Crystal record: MoGeAs (P4/nmm)

This crystal was derived from NbGeAs (P4/nmm) by replacing Nb by Mo.

We optimised the atoms and lattice with plane-wave r2SCAN in our DFT code, keeping the symmetry. For comparison we relaxed it with PBEsol (our DFT code).

Computing times, on virtual CPUs of a shared AMD EPYC server
Method | k-points | One run
r2SCAN (our DFT code) | 10×10×4 | 42 s on 1 CPU
PBEsol (our DFT code) | 10×10×4 | 26 s on 1 CPU
rSCAN (VASP) | 10×10×4 | not given
MS0 (VASP) | 10×10×4 | not given
HSE06 (our DFT code) | 8×8×3 | 58 s on 2 CPUs
HISS+SOC (our DFT code) | 8×8×3 | 2.7 min on 8 CPUs
One run is the wall time to compute the 6-atom cell from scratch, at fixed geometry with those k-points, plus any analysis of its bands, orbitals and charges, which differs between methods.

A machine-learned potential finds that this structure, once disturbed, distorts and gains at least 6 meV per atom. The plasma energy is the unscreened one, from the bands' slopes on the Fermi surface, which was sampled on a fine grid of its own, and not on the k-mesh. It is not the plasmon's energy, which is shifted by transitions between bands. Among metals that have been measured, Drude fits to optical data mostly come within 10% of such values for simple and noble metals. They are up to about 40% lower for transition metals and their compounds, and lower still for strongly correlated ones. The mean over directions is a root mean square. The product ρλ of resistivity and mean free path follows from the Fermi surface alone, which was sampled on a fine grid of its own, and not on the k-mesh. It assumes one mean free path λ for all electrons, and gives neither ρ nor λ by itself. The smaller it is, the less resistivity a thin film's or wire's surfaces add. As a guide to real films it is rough: among metals that have been measured, fits to resistivity against thickness match it for some, and are larger for most, at times tenfold. The mean over directions is a harmonic one, and can be far from the value in any one direction: here the values in the basal plane and along c differ by a factor of up to 1.7.

Method | Formation energy (eV/atom) | Volume per atom (Å³) | Drude plasma energy (mean over directions), in eV | Resistivity times mean free path, ρλ (mean over directions), in 10⁻¹⁶ Ω m²
r2SCAN | −0.030 | 16.24 | 3.68 | 12.8
PBEsol | −0.108 | 15.93 | 3.81 | 12.0

It has no band gap in r2SCAN, and the states at the Fermi level are mainly Mo d. It has none in HSE06 or HISS+SOC either.

At 0 K, PBEsol finds no imaginary vibration at the zone centre.

The crystal is tetragonal (P4/nmm). Its primitive cell in extended XYZ format, in Å:
6
Lattice="3.5597 0 0 0 3.5597 0 0 0 7.6912" pbc="T T T"
Ge 0 0 0
Ge 1.78 1.78 0
As 1.78 0 4.708
As 0 1.78 2.983
Mo 1.78 0 1.953
Mo 0 1.78 5.738